Relaxed structures: AuZn4Ga

In AuZn4Ga, one Ga atom in 4 was replaced by Si or Ge. All runs used one cell of 24 atoms, in which the atoms and the lattice relaxed.

AuZn4Ga (P4/mmm), relaxed in r2SCAN (our DFT code):
{"group": "P4/mmm", "cell": {"a": 3.441, "c": 7.83}, "sites": [["Au", "1d", 0.5, 0.5, 0.5], ["Ga", "1a", 0, 0, 0], ["Zn", "2g", 0, 0, 0.3319], ["Zn", "2h", 0.5, 0.5, 0.1643]]}

AuZn4Ga (P4/mmm), relaxed in PBEsol (our DFT code):
{"group": "P4/mmm", "cell": {"a": 3.403, "c": 7.85}, "sites": [["Au", "1d", 0.5, 0.5, 0.5], ["Ga", "1a", 0, 0, 0], ["Zn", "2g", 0, 0, 0.3316], ["Zn", "2h", 0.5, 0.5, 0.1646]]}

AuZn4Ga (P4/mmm), relaxed in r2SCAN+D3(BJ) (our DFT code):
{"group": "P4/mmm", "cell": {"a": 3.397, "c": 7.832}, "sites": [["Au", "1d", 0.5, 0.5, 0.5], ["Ga", "1a", 0, 0, 0], ["Zn", "2g", 0, 0, 0.331], ["Zn", "2h", 0.5, 0.5, 0.1643]]}

AuZn4Ga (P4/mmm), relaxed in HSE06 (our DFT code):
{"group": "P4/mmm", "cell": {"a": 3.453, "c": 7.997}, "sites": [["Au", "1d", 0.5, 0.5, 0.5], ["Ga", "1a", 0, 0, 0], ["Zn", "2g", 0, 0, 0.3325], ["Zn", "2h", 0.5, 0.5, 0.1655]]}

AuZn4Ga (P4/mmm), relaxed in HISS (our DFT code):
{"group": "P4/mmm", "cell": {"a": 3.432, "c": 7.966}, "sites": [["Au", "1d", 0.5, 0.5, 0.5], ["Ga", "1a", 0, 0, 0], ["Zn", "2g", 0, 0, 0.3317], ["Zn", "2h", 0.5, 0.5, 0.165]]}

AuZn4Ga (P4/mmm), relaxed in WC (SIESTA):
{"group": "P4/mmm", "cell": {"a": 3.366, "c": 7.908}, "sites": [["Au", "1d", 0.5, 0.5, 0.5], ["Ga", "1a", 0, 0, 0], ["Zn", "2g", 0, 0, 0.3306], ["Zn", "2h", 0.5, 0.5, 0.165]]}

Si substituting for Ga in AuZn4Ga (P4/mmm), 1 in 4, relaxed in r2SCAN (our DFT code):
{"group": "I4/mmm", "cell": {"a": 6.899, "c": 15.56}, "sites": [["Au", "8f", 0.25, 0.25, 0.25], ["Ga", "2b", 0, 0, 0.5], ["Ga", "4c", 0, 0.5, 0], ["Si", "2a", 0, 0, 0], ["Zn", "4e", 0, 0, 0.1663], ["Zn", "4e", 0, 0, 0.3349], ["Zn", "8g", 0, 0.5, 0.1657], ["Zn", "16m", 0.2486, 0.2486, 0.0816]]}

Si substituting for Ga in AuZn4Ga (P4/mmm), 1 in 4, relaxed in PBEsol (our DFT code):
{"group": "I4/mmm", "cell": {"a": 6.828, "c": 15.569}, "sites": [["Au", "8f", 0.25, 0.25, 0.25], ["Ga", "2b", 0, 0, 0.5], ["Ga", "4c", 0, 0.5, 0], ["Si", "2a", 0, 0, 0], ["Zn", "4e", 0, 0, 0.1663], ["Zn", "4e", 0, 0, 0.335], ["Zn", "8g", 0, 0.5, 0.1656], ["Zn", "16m", 0.2487, 0.2487, 0.0816]]}

Si substituting for Ga in AuZn4Ga (P4/mmm), 1 in 4, relaxed in r2SCAN+D3(BJ) (our DFT code):
{"group": "I4/mmm", "cell": {"a": 6.823, "c": 15.519}, "sites": [["Au", "8f", 0.25, 0.25, 0.25], ["Ga", "2b", 0, 0, 0.5], ["Ga", "4c", 0, 0.5, 0], ["Si", "2a", 0, 0, 0], ["Zn", "4e", 0, 0, 0.1659], ["Zn", "4e", 0, 0, 0.3352], ["Zn", "8g", 0, 0.5, 0.1653], ["Zn", "16m", 0.2487, 0.2487, 0.0814]]}

Si substituting for Ga in AuZn4Ga (P4/mmm), 1 in 4, relaxed in HSE06 (our DFT code):
{"group": "I4/mmm", "cell": {"a": 6.938, "c": 15.833}, "sites": [["Au", "8f", 0.25, 0.25, 0.25], ["Ga", "2b", 0, 0, 0.5], ["Ga", "4c", 0, 0.5, 0], ["Si", "2a", 0, 0, 0], ["Zn", "4e", 0, 0, 0.167], ["Zn", "4e", 0, 0, 0.3348], ["Zn", "8g", 0, 0.5, 0.1661], ["Zn", "16m", 0.2489, 0.2489, 0.082]]}

Si substituting for Ga in AuZn4Ga (P4/mmm), 1 in 4, relaxed in HISS (our DFT code):
{"group": "I4/mmm", "cell": {"a": 6.888, "c": 15.793}, "sites": [["Au", "8f", 0.25, 0.25, 0.25], ["Ga", "2b", 0, 0, 0.5], ["Ga", "4c", 0, 0.5, 0], ["Si", "2a", 0, 0, 0], ["Zn", "4e", 0, 0, 0.1665], ["Zn", "4e", 0, 0, 0.3352], ["Zn", "8g", 0, 0.5, 0.1655], ["Zn", "16m", 0.2492, 0.2492, 0.0818]]}

Si substituting for Ga in AuZn4Ga (P4/mmm), 1 in 4, relaxed in WC (SIESTA):
{"group": "I4/mmm", "cell": {"a": 6.749, "c": 15.708}, "sites": [["Au", "8f", 0.25, 0.25, 0.25], ["Ga", "2b", 0, 0, 0.5], ["Ga", "4c", 0, 0.5, 0], ["Si", "2a", 0, 0, 0], ["Zn", "4e", 0, 0, 0.1657], ["Zn", "4e", 0, 0, 0.3354], ["Zn", "8g", 0, 0.5, 0.1652], ["Zn", "16m", 0.249, 0.249, 0.0819]]}

Ge substituting for Ga in AuZn4Ga (P4/mmm), 1 in 4, relaxed in r2SCAN (our DFT code):
{"group": "I4/mmm", "cell": {"a": 6.92, "c": 15.596}, "sites": [["Au", "8f", 0.25, 0.25, 0.25], ["Ga", "2b", 0, 0, 0.5], ["Ga", "4c", 0, 0.5, 0], ["Ge", "2a", 0, 0, 0], ["Zn", "4e", 0, 0, 0.168], ["Zn", "4e", 0, 0, 0.3344], ["Zn", "8g", 0, 0.5, 0.1657], ["Zn", "16m", 0.2476, 0.2476, 0.4179]]}

Ge substituting for Ga in AuZn4Ga (P4/mmm), 1 in 4, relaxed in PBEsol (our DFT code):
{"group": "I4/mmm", "cell": {"a": 6.848, "c": 15.61}, "sites": [["Au", "8f", 0.25, 0.25, 0.25], ["Ga", "2b", 0, 0, 0.5], ["Ga", "4c", 0, 0.5, 0], ["Ge", "2a", 0, 0, 0], ["Zn", "4e", 0, 0, 0.1679], ["Zn", "4e", 0, 0, 0.3344], ["Zn", "8g", 0, 0.5, 0.1657], ["Zn", "16m", 0.2475, 0.2475, 0.4178]]}

Ge substituting for Ga in AuZn4Ga (P4/mmm), 1 in 4, relaxed in r2SCAN+D3(BJ) (our DFT code):
{"group": "I4/mmm", "cell": {"a": 6.848, "c": 15.547}, "sites": [["Au", "8f", 0.25, 0.25, 0.25], ["Ga", "2b", 0, 0, 0.5], ["Ga", "4c", 0, 0.5, 0], ["Ge", "2a", 0, 0, 0], ["Zn", "4e", 0, 0, 0.1675], ["Zn", "4e", 0, 0, 0.3346], ["Zn", "8g", 0, 0.5, 0.1654], ["Zn", "16m", 0.2474, 0.2474, 0.418]]}

Ge substituting for Ga in AuZn4Ga (P4/mmm), 1 in 4, relaxed in HSE06 (our DFT code):
{"group": "I4/mmm", "cell": {"a": 6.957, "c": 15.873}, "sites": [["Au", "8f", 0.25, 0.25, 0.25], ["Ga", "2b", 0, 0, 0.5], ["Ga", "4c", 0, 0.5, 0], ["Ge", "2a", 0, 0, 0], ["Zn", "4e", 0, 0, 0.1684], ["Zn", "4e", 0, 0, 0.3341], ["Zn", "8g", 0, 0.5, 0.1661], ["Zn", "16m", 0.248, 0.248, 0.4174]]}

Ge substituting for Ga in AuZn4Ga (P4/mmm), 1 in 4, relaxed in HISS (our DFT code):
{"group": "I4/mmm", "cell": {"a": 6.912, "c": 15.821}, "sites": [["Au", "8f", 0.25, 0.25, 0.25], ["Ga", "2b", 0, 0, 0.5], ["Ga", "4c", 0, 0.5, 0], ["Ge", "2a", 0, 0, 0], ["Zn", "4e", 0, 0, 0.1678], ["Zn", "4e", 0, 0, 0.3345], ["Zn", "8g", 0, 0.5, 0.1657], ["Zn", "16m", 0.2477, 0.2477, 0.4176]]}

Ge substituting for Ga in AuZn4Ga (P4/mmm), 1 in 4, relaxed in WC (SIESTA):
{"group": "I4/mmm", "cell": {"a": 6.782, "c": 15.729}, "sites": [["Au", "8f", 0.25, 0.25, 0.25], ["Ga", "2b", 0, 0, 0.5], ["Ga", "4c", 0, 0.5, 0], ["Ge", "2a", 0, 0, 0], ["Zn", "4e", 0, 0, 0.1675], ["Zn", "4e", 0, 0, 0.3347], ["Zn", "8g", 0, 0.5, 0.1654], ["Zn", "16m", 0.2471, 0.2471, 0.4177]]}
